Relaxed structures: Rh6CuNiAl4

Biaxial strain was applied to Rh6CuNiAl4 in the (001) plane. Positive strain is tensile. The atoms and the rest of the lattice relaxed, so that the only stress is the imposed one.

Rh6CuNiAl4 (I4/mmm), spin-polarized, relaxed in PBEsol (VASP):
{"group": "I4/mmm", "cell": {"a": 4.19, "c": 17.612}, "sites": [["Al", "4e", 0, 0, 0.1631], ["Al", "4e", 0, 0, 0.3361], ["Cu", "2a", 0, 0, 0], ["Ni", "2b", 0, 0, 0.5], ["Rh", "4d", 0, 0.5, 0.25], ["Rh", "8g", 0, 0.5, 0.0829]]}

Rh6CuNiAl4 (I4/mmm), -2.4% biaxial strain in the (001) plane, spin-polarized, relaxed in PBEsol (VASP):
{"group": "I4/mmm", "cell": {"a": 4.089, "c": 18.15}, "sites": [["Al", "4e", 0, 0, 0.1643], ["Al", "4e", 0, 0, 0.3349], ["Cu", "2a", 0, 0, 0], ["Ni", "2b", 0, 0, 0.5], ["Rh", "4d", 0, 0.5, 0.25], ["Rh", "8g", 0, 0.5, 0.0844]]}

Rh6CuNiAl4 (I4/mmm), -1.2% biaxial strain in the (001) plane, spin-polarized, relaxed in PBEsol (VASP):
{"group": "I4/mmm", "cell": {"a": 4.139, "c": 17.861}, "sites": [["Al", "4e", 0, 0, 0.1636], ["Al", "4e", 0, 0, 0.3355], ["Cu", "2a", 0, 0, 0], ["Ni", "2b", 0, 0, 0.5], ["Rh", "4d", 0, 0.5, 0.25], ["Rh", "8g", 0, 0.5, 0.0836]]}

Rh6CuNiAl4 (I4/mmm), +1.2% biaxial strain in the (001) plane, spin-polarized, relaxed in PBEsol (VASP):
{"group": "I4/mmm", "cell": {"a": 4.24, "c": 17.396}, "sites": [["Al", "4e", 0, 0, 0.1627], ["Al", "4e", 0, 0, 0.3366], ["Cu", "2a", 0, 0, 0], ["Ni", "2b", 0, 0, 0.5], ["Rh", "4d", 0, 0.5, 0.25], ["Rh", "8g", 0, 0.5, 0.0824]]}

Rh6CuNiAl4 (I4/mmm), +2.4% biaxial strain in the (001) plane, spin-polarized, relaxed in PBEsol (VASP):
{"group": "I4/mmm", "cell": {"a": 4.29, "c": 17.206}, "sites": [["Al", "4e", 0, 0, 0.1622], ["Al", "4e", 0, 0, 0.3371], ["Cu", "2a", 0, 0, 0], ["Ni", "2b", 0, 0, 0.5], ["Rh", "4d", 0, 0.5, 0.25], ["Rh", "8g", 0, 0.5, 0.082]]}

Rh6CuNiAl4 (I4/mmm), +2.4% biaxial strain in the (001) plane, other dimensions held, spin-polarized, relaxed in PBEsol (VASP):
{"group": "I4/mmm", "cell": {"a": 4.29, "c": 17.612}, "sites": [["Al", "4e", 0, 0, 0.1625], ["Al", "4e", 0, 0, 0.3367], ["Cu", "2a", 0, 0, 0], ["Ni", "2b", 0, 0, 0.5], ["Rh", "4d", 0, 0.5, 0.25], ["Rh", "8g", 0, 0.5, 0.0825]]}
